Relaxed structures: ZrTiGe

Films of ZrTiGe with (001) faces were cut to different thicknesses. Each has the bulk's composition, and bare surfaces. Indices refer to the conventional cell of the ordered crystal (I4/mmm). The in-plane lattice was held at the bulk's, and all atoms relaxed.

ZrTiGe (I4/mmm), relaxed in r2SCAN+SOC:
{"group": "I4/mmm", "cell": {"a": 3.812, "c": 14.938}, "sites": [["Ge", "4e", 0, 0, 0.3696], ["Ti", "4c", 0, 0.5, 0], ["Zr", "4e", 0, 0, 0.1785]]}

The (001) surface of ZrTiGe (I4/mmm), 7.4 Å film, relaxed in r2SCAN:
6
Lattice="3.812 0 0 0 3.812 0 0 0 18.3201" pbc="T T F"
Zr 1.906 1.906 6.663
Ge 0 0 7.18
Ti 1.906 0 9.16
Ti 0 1.906 9.16
Ge 0 0 11.14
Zr 1.906 1.906 11.657

The (001) surface of ZrTiGe (I4/mmm), 7.4 Å film, relaxed in PBEsol:
6
Lattice="3.7681 0 0 0 3.7681 0 0 0 18.3201" pbc="T T F"
Zr 1.884 1.884 6.672
Ge 0 0 7.201
Ti 1.884 0 9.16
Ti 0 1.884 9.16
Ge 0 0 11.12
Zr 1.884 1.884 11.648

The (001) surface of ZrTiGe (I4/mmm), 14.8 Å film, relaxed in r2SCAN:
12
Lattice="3.812 0 0 0 3.812 0 0 0 25.7433" pbc="T T F"
Zr 1.906 1.906 6.691
Ge 0 0 7.168
Ti 1.906 0 9.116
Ti 0 1.906 9.116
Ge 0 0 11.092
Zr 1.906 1.906 11.806
Zr 0 0 13.937
Ge 1.906 1.906 14.652
Ti 1.906 0 16.627
Ti 0 1.906 16.627
Ge 1.906 1.906 18.575
Zr 0 0 19.052

The (001) surface of ZrTiGe (I4/mmm), 14.8 Å film, relaxed in PBEsol:
12
Lattice="3.7681 0 0 0 3.7681 0 0 0 25.7433" pbc="T T F"
Zr 1.884 1.884 6.714
Ge 0 0 7.209
Ti 1.884 0 9.145
Ti 0 1.884 9.145
Ge 0 0 11.11
Zr 1.884 1.884 11.814
Zr 0 0 13.93
Ge 1.884 1.884 14.633
Ti 1.884 0 16.598
Ti 0 1.884 16.598
Ge 1.884 1.884 18.534
Zr 0 0 19.03

The (001) surface of ZrTiGe (I4/mmm), 22.3 Å film, relaxed in r2SCAN:
18
Lattice="3.812 0 0 0 3.812 0 0 0 33.1664" pbc="T T F"
Zr 1.906 1.906 6.67
Ge 0 0 7.149
Ti 1.906 0 9.095
Ti 0 1.906 9.095
Ge 0 0 11.067
Zr 1.906 1.906 11.782
Zr 0 0 13.918
Ge 1.906 1.906 14.63
Ti 1.906 0 16.583
Ti 0 1.906 16.583
Ge 1.906 1.906 18.536
Zr 0 0 19.248
Zr 1.906 1.906 21.384
Ge 0 0 22.099
Ti 1.906 0 24.072
Ti 0 1.906 24.072
Ge 0 0 26.018
Zr 1.906 1.906 26.496

The (001) surface of ZrTiGe (I4/mmm), 22.3 Å film, relaxed in PBEsol:
18
Lattice="3.7681 0 0 0 3.7681 0 0 0 33.1664" pbc="T T F"
Zr 1.884 1.884 6.715
Ge 0 0 7.213
Ti 1.884 0 9.146
Ti 0 1.884 9.146
Ge 0 0 11.109
Zr 1.884 1.884 11.816
Zr 0 0 13.926
Ge 1.884 1.884 14.636
Ti 1.884 0 16.583
Ti 0 1.884 16.583
Ge 1.884 1.884 18.53
Zr 0 0 19.24
Zr 1.884 1.884 21.351
Ge 0 0 22.057
Ti 1.884 0 24.02
Ti 0 1.884 24.02
Ge 0 0 25.953
Zr 1.884 1.884 26.451

The (001) surface of ZrTiGe (I4/mmm), 22.3 Å film, relaxed in r2SCAN+SOC:
18
Lattice="3.8124 0 0 0 3.8124 0 0 0 33.1664" pbc="T T F"
Zr 1.906 1.906 6.671
Ge 0 0 7.149
Ti 1.906 0 9.095
Ti 0 1.906 9.095
Ge 0 0 11.068
Zr 1.906 1.906 11.782
Zr 0 0 13.919
Ge 1.906 1.906 14.63
Ti 1.906 0 16.583
Ti 0 1.906 16.583
Ge 1.906 1.906 18.536
Zr 0 0 19.248
Zr 1.906 1.906 21.384
Ge 0 0 22.099
Ti 1.906 0 24.071
Ti 0 1.906 24.071
Ge 0 0 26.017
Zr 1.906 1.906 26.495
